HfTa2WC4 (P4mm)

HfTa2WC4 was built from HfTa2TiC4 (P4mm; itself made from HfC by substitution) by replacing Ti by W.

Structure relaxed by PBEsol in a DFT program. Relaxed separately: r2SCAN.

Computing times, on virtual CPUs of a shared Intel Xeon (Granite Rapids) server
Method | k-points | One run
PBEsol | 12×12×4 | 82 s on 1 CPU
r2SCAN | 12×12×4 | 65 s on 1 CPU
One run is the wall time to compute the 8-atom cell from scratch, at fixed geometry with those k-points, plus any analysis of its bands, orbitals and charges, which differs between methods.

The density of states is a broadened average over interpolated bands, and can be 20% or more from the value at the Fermi level itself. The formation energy's elemental references include diamond-cubic C.

data_HfTa2WC4
_symmetry_space_group_name_H-M 'P4mm'
_symmetry_Int_Tables_number 99
_cell_length_a 3.15
_cell_length_b 3.15
_cell_length_c 8.879
_cell_angle_alpha 90
_cell_angle_beta 90
_cell_angle_gamma 90
loop_
_atom_site_label
_atom_site_fract_x
_atom_site_fract_y
_atom_site_fract_z
C1 0 0 0.2511
C2 0.5 0.5 0.5029
C3 0 0 0.749
C4 0.5 0.5 0.9966
W1 0 0 0.5004
Hf1 0.5 0.5 0.2525
Ta1 0 0 0.9998
Ta2 0.5 0.5 0.7478

At 0 K, PBEsol finds no imaginary vibration at the zone centre.

Formation energy (eV/atom): PBEsol gives −0.554, r2SCAN gives −0.600
Volume per atom (Å³): PBEsol gives 11.01, r2SCAN gives 11.19
Bulk modulus (GPa): PBEsol gives 329, r2SCAN gives 323
Density of states at E_F (states/eV per atom): PBEsol gives 0.32, r2SCAN gives 0.32
Shear modulus (GPa): PBEsol gives 219, r2SCAN gives 217
Debye temperature from elasticity (K): PBEsol gives 574, r2SCAN gives 574
Highest phonon at Γ (cm⁻¹): PBEsol gives 705, r2SCAN gives 700

It has no band gap in PBEsol, and the states at the Fermi level are mainly W d, Ta d and C p.